Relaxed structures: CuO

In CuO, one Cu atom in 16 was replaced by Mn, Ga or Sb. All runs used one cell of 32 atoms, in which the atoms and the lattice relaxed.

Mn substituting for Cu in CuO (P42/mmc), 1 in 16, spin-polarized, relaxed in r2SCAN:
{"group": "Fmmm", "cell": {"a": 10.368, "b": 11.517, "c": 11.557}, "sites": [["Cu", "4a", 0, 0, 0], ["Cu", "8c", 0, 0.25, 0.25], ["Cu", "8h", 0, 0.2487, 0], ["Cu", "8i", 0, 0, 0.2501], ["Cu", "32p", 0.2494, 0.1237, 0.1256], ["Mn", "4b", 0, 0, 0.5], ["O", "16o", 0.1228, 0.121, 0.5], ["O", "16o", 0.1257, 0.1252, 0], ["O", "32p", 0.125, 0.1249, 0.2508]]}

Mn substituting for Cu in CuO (P42/mmc), 1 in 16, spin-polarized, relaxed in PBEsol:
{"group": "Fmmm", "cell": {"a": 10.23, "b": 11.526, "c": 11.609}, "sites": [["Cu", "4a", 0, 0, 0], ["Cu", "8c", 0, 0.25, 0.25], ["Cu", "8h", 0, 0.2491, 0.5], ["Cu", "8i", 0, 0, 0.2518], ["Cu", "32p", 0.2494, 0.1232, 0.1254], ["Mn", "4b", 0, 0, 0.5], ["O", "16o", 0.1244, 0.1212, 0.5], ["O", "16o", 0.1249, 0.1249, 0], ["O", "32p", 0.1247, 0.125, 0.2504]]}

Sb substituting for Cu in CuO (P42/mmc), 1 in 16, relaxed in r2SCAN:
{"group": "Fmm2", "cell": {"a": 10.34, "b": 11.692, "c": 11.752}, "sites": [["Cu", "4a", 0, 0, 0.3899], ["Cu", "4a", 0, 0, 0.6229], ["Cu", "4a", 0, 0, 0.8723], ["Cu", "8c", 0, 0.2463, 0.6172], ["Cu", "8c", 0, 0.2483, 0.876], ["Cu", "16e", 0.2463, 0.1279, 0.7492], ["Cu", "16e", 0.2487, 0.1255, 0.4966], ["O", "16e", 0.1239, 0.1235, 0.8742], ["O", "16e", 0.125, 0.122, 0.6216], ["O", "16e", 0.1267, 0.1305, 0.3757], ["O", "16e", 0.1278, 0.1292, 0.1188], ["Sb", "4a", 0, 0, 0.1707]]}

Sb substituting for Cu in CuO (P42/mmc), 1 in 16, relaxed in PBEsol:
{"group": "Fmm2", "cell": {"a": 10.275, "b": 11.709, "c": 11.73}, "sites": [["Cu", "4a", 0, 0, 0.1277], ["Cu", "4a", 0, 0, 0.3769], ["Cu", "4a", 0, 0, 0.6094], ["Cu", "8c", 0, 0.246, 0.3817], ["Cu", "8c", 0, 0.2484, 0.124], ["Cu", "16e", 0.2464, 0.128, 0.2505], ["Cu", "16e", 0.2485, 0.126, 0.5031], ["O", "16e", 0.1241, 0.1238, 0.1256], ["O", "16e", 0.1247, 0.1218, 0.3778], ["O", "16e", 0.1263, 0.1297, 0.6245], ["O", "16e", 0.1291, 0.1321, 0.8803], ["Sb", "4a", 0, 0, 0.8284]]}
